Relaxed structures: GaAl6PAs6

One point defect at a time was put into GaAl6PAs6: As vacancy (site 2 of 6); Al interstitial; P interstitial. The perfect cell has 42 atoms. Its lattice was held, and the atoms relaxed.

A neutral As vacancy (site 2 of 6) in GaAl6PAs6 (R3m), 42-atom cell, spin-polarized, relaxed in r2SCAN:
41
Lattice="-5.9904 -3.4585 0 5.9904 -3.4585 0 1.9968 1.1528 22.8373" pbc="T T T"
As -1.993 -3.454 2.387
As 2.003 -3.458 2.387
As 0.009 0.005 2.372
Al -3.992 -2.305 3.245
Al 0.004 -2.3 3.233
Al 4 -2.305 3.233
As -4.009 -2.314 5.729
As -0.012 -2.31 5.711
As 3.983 -2.314 5.711
Al -0.02 -4.613 6.573
Al -2.009 -1.16 6.57
Al 1.985 -1.169 6.573
As -2.015 -1.163 9.05
As -0.051 -4.613 9.054
As 1.97 -1.196 9.054
Al -2.062 -3.459 9.918
Al 1.964 -3.515 9.918
Al -0.005 -0.003 9.886
As 1.944 -3.56 12.406
As -2.111 -3.454 12.406
As -0.014 -0.008 12.356
Al -0.052 -2.33 13.125
Al 3.946 -2.338 13.125
Al -4.093 -2.363 13.502
As 0.019 -2.276 15.56
As 4.029 -2.304 15.56
Al 0.201 -4.676 16.204
Al 2.041 -0.946 16.204
Al -2.078 -1.2 16.323
P 0.077 -4.611 18.613
P 2.036 -1.086 18.613
P -1.977 -1.142 18.689
Ga -1.951 -3.45 19.405
Ga 2.027 -3.423 19.405
Ga 0.05 0.029 19.419
As -1.963 -3.454 21.888
As 2.018 -3.431 21.888
As 0.022 0.013 21.897
Al -3.966 -2.29 22.722
Al 0.021 -2.292 22.744
Al 4.016 -2.295 22.744

A neutral As vacancy (site 2 of 6) in GaAl6PAs6 (R3m), 42-atom cell, spin-polarized, relaxed in PBEsol:
41
Lattice="-5.9842 -3.455 0 5.9842 -3.455 0 1.9947 1.1517 22.8053" pbc="T T T"
As 2 -3.456 2.378
As -1.993 -3.45 2.378
As 0.009 0.005 2.356
Al -3.989 -2.303 3.243
Al 0.004 -2.297 3.225
Al 3.997 -2.303 3.225
As -4.005 -2.312 5.729
As -0.012 -2.307 5.704
As 3.98 -2.312 5.704
Al -0.022 -4.606 6.573
Al -2.005 -1.158 6.57
Al 1.984 -1.171 6.573
As -0.057 -4.604 9.054
As -2.009 -1.16 9.05
As 1.969 -1.202 9.054
Al -2.068 -3.451 9.927
Al 1.962 -3.52 9.927
Al 0.002 0.001 9.887
As 1.938 -3.578 12.415
As -2.13 -3.442 12.415
As 0 0 12.357
Al -0.056 -2.329 13.109
Al 3.939 -2.339 13.109
Al -4.095 -2.364 13.571
As 0.022 -2.264 15.545
As 4.034 -2.304 15.545
Al 0.237 -4.679 16.16
Al 2.051 -0.91 16.16
Al -2.107 -1.216 16.28
P 0.08 -4.606 18.565
P -1.979 -1.143 18.646
P 2.035 -1.082 18.565
Ga -1.948 -3.448 19.356
Ga 2.025 -3.418 19.356
Ga 0.051 0.029 19.367
As -1.958 -3.453 21.838
As 2.015 -3.425 21.838
As 0.02 0.011 21.845
Al -3.961 -2.287 22.673
Al 0.02 -2.289 22.703
Al 4.012 -2.293 22.703

A neutral Al interstitial in GaAl6PAs6 (R3m), 42-atom cell, relaxed in r2SCAN:
43
Lattice="-5.9904 -3.4585 0 5.9904 -3.4585 0 1.9968 1.1528 22.8373" pbc="T T T"
Al -1.945 -3.469 0.02
Al 2.014 -3.408 0.02
Al -5.947 -3.433 0.061
As -1.965 -3.448 2.466
As 2.022 -3.436 2.466
As 0.044 0.026 2.502
Al -3.954 -2.283 3.295
Al 0.026 -2.29 3.294
Al 4.02 -2.291 3.294
As -3.987 -2.302 5.737
As -0.002 -2.307 5.739
As 3.991 -2.306 5.739
Al -0.001 -4.616 6.553
Al -1.999 -1.154 6.559
Al 1.993 -1.152 6.553
As -0.025 -4.634 8.999
As -2.032 -1.173 9.002
As 1.964 -1.163 8.999
Al -2.022 -3.484 9.813
Al 1.962 -3.468 9.813
Al -0.043 -0.025 9.822
As -2.042 -3.503 12.259
As 1.936 -3.476 12.259
As -0.079 -0.045 12.268
Al -4.056 -2.342 12.999
Al -0.063 -2.348 13.111
Al 3.926 -2.339 13.111
As -4.119 -2.378 15.415
As -0.12 -2.405 15.575
As 3.847 -2.36 15.575
Al -2.204 -1.272 16.312
Al -0.07 -4.734 16.385
Al 1.855 -1.152 16.385
Ga -0.24 -0.138 17.823
P -2.166 -1.25 18.72
P 0.088 -4.519 18.808
P 2.121 -1.123 18.808
Ga -1.91 -3.44 19.567
Ga 2.056 -3.393 19.567
Al 1.032 0.596 20.066
As -1.962 -3.424 22.022
As 2.044 -3.445 22.022
As 0.02 0.011 22.15

A neutral Al interstitial in GaAl6PAs6 (R3m), 42-atom cell, relaxed in PBEsol:
43
Lattice="-5.9842 -3.455 0 5.9842 -3.455 0 1.9947 1.1517 22.8053" pbc="T T T"
Al -0.004 -0.002 0.072
As -1.977 -3.45 2.443
As 2.008 -3.442 2.443
As 0.031 0.018 2.505
Al -3.957 -2.284 3.283
Al 0.013 -2.302 3.281
Al 3.998 -2.292 3.281
As -3.992 -2.305 5.725
As -0.011 -2.312 5.727
As 3.977 -2.309 5.727
Al -0.01 -4.616 6.542
Al -2.005 -1.158 6.549
Al 1.981 -1.155 6.542
As -0.029 -4.632 8.988
As -2.035 -1.175 8.993
As 1.959 -1.164 8.988
Al -2.023 -3.483 9.807
Al 1.956 -3.466 9.807
Al -0.047 -0.027 9.809
As -2.039 -3.502 12.254
As 1.932 -3.47 12.254
As -0.078 -0.045 12.253
Al -4.052 -2.339 12.991
Al -0.065 -2.34 13.105
Al 3.925 -2.341 13.105
As -4.12 -2.379 15.412
As -0.122 -2.373 15.568
As 3.868 -2.374 15.568
Al -2.206 -1.274 16.34
Al -0.068 -4.696 16.357
Al 1.883 -1.166 16.357
Ga -0.215 -0.124 17.86
P -2.17 -1.253 18.74
P 0.104 -4.519 18.758
P 2.122 -1.106 18.758
Ga -1.876 -3.463 19.524
Ga 2.047 -3.348 19.524
Al 1.242 0.717 20.072
As 2.015 -3.467 21.977
As -1.996 -3.431 21.977
As -0.004 -0.002 22.026
Al 0.03 -2.309 22.799
Al 3.999 -2.275 22.799

A neutral P interstitial in GaAl6PAs6 (R3m), 42-atom cell, spin-polarized, relaxed in r2SCAN:
43
Lattice="-5.9904 -3.4585 0 5.9904 -3.4585 0 1.9968 1.1528 22.8373" pbc="T T T"
Al -1.792 -3.375 0.025
Al 2.172 -3.323 0.025
Al -5.78 -3.337 0.066
As -1.88 -3.394 2.469
As 2.111 -3.389 2.469
As 0.126 0.073 2.5
Al -3.877 -2.239 3.304
Al 0.108 -2.246 3.3
Al 4.099 -2.242 3.3
As -3.965 -2.289 5.74
As 0.025 -2.293 5.74
As 4.018 -2.29 5.74
Al 0.017 -4.604 6.563
Al -1.98 -1.143 6.559
Al 2.012 -1.142 6.563
As -0.063 -4.654 9.004
As -2.069 -1.194 8.993
As 1.928 -1.186 9.004
Al -2.067 -3.503 9.821
Al 1.923 -3.497 9.821
Al -0.088 -0.051 9.824
As -2.146 -3.544 12.26
As 1.848 -3.545 12.26
As -0.189 -0.109 12.261
Al -4.183 -2.415 13.019
Al -0.151 -2.418 13.113
Al 3.821 -2.38 13.113
As -4.293 -2.479 15.433
As -0.237 -2.525 15.563
As 3.685 -2.401 15.563
Al -2.315 -1.337 16.18
Al -0.22 -4.855 16.478
Al 1.676 -1.222 16.478
P -0.505 -0.291 18.033
P -2.283 -1.318 18.553
P 0.324 -4.356 18.82
P 2.38 -0.999 18.82
Ga -1.672 -3.407 19.581
Ga 2.204 -3.203 19.581
Ga 0.67 0.387 19.818
As 2.208 -3.353 22.028
As -1.8 -3.328 22.028
As 0.206 0.119 22.142

A neutral P interstitial in GaAl6PAs6 (R3m), 42-atom cell, spin-polarized, relaxed in PBEsol:
43
Lattice="-5.9842 -3.455 0 5.9842 -3.455 0 1.9947 1.1517 22.8053" pbc="T T T"
Al -1.773 -3.368 0.018
Al 2.181 -3.307 0.018
Al -5.761 -3.326 0.052
As -1.868 -3.386 2.461
As 2.118 -3.38 2.461
As 0.136 0.078 2.487
Al -3.864 -2.231 3.294
Al 0.117 -2.237 3.292
Al 4.105 -2.235 3.292
As -3.962 -2.288 5.73
As 0.025 -2.291 5.731
As 4.013 -2.288 5.731
Al 0.017 -4.6 6.555
Al -1.979 -1.142 6.55
Al 2.009 -1.14 6.555
As -0.073 -4.658 8.996
As -2.08 -1.201 8.984
As 1.914 -1.189 8.996
Al -2.074 -3.507 9.813
Al 1.91 -3.498 9.813
Al -0.103 -0.059 9.818
As -2.16 -3.553 12.252
As 1.827 -3.549 12.252
As -0.215 -0.124 12.255
Al -4.199 -2.424 12.995
Al -0.17 -2.428 13.115
Al 3.797 -2.388 13.115
As -4.332 -2.501 15.405
As -0.28 -2.568 15.565
As 3.62 -2.413 15.565
Al -2.354 -1.359 16.151
Al -0.26 -4.905 16.491
Al 1.606 -1.228 16.491
P -0.458 -0.264 17.969
P -2.241 -1.294 18.517
P 0.388 -4.344 18.783
P 2.417 -0.947 18.783
Ga -1.602 -3.375 19.539
Ga 2.261 -3.155 19.539
Ga 0.709 0.409 19.787
As -1.782 -3.315 21.98
As 2.222 -3.341 21.98
As 0.215 0.124 22.104
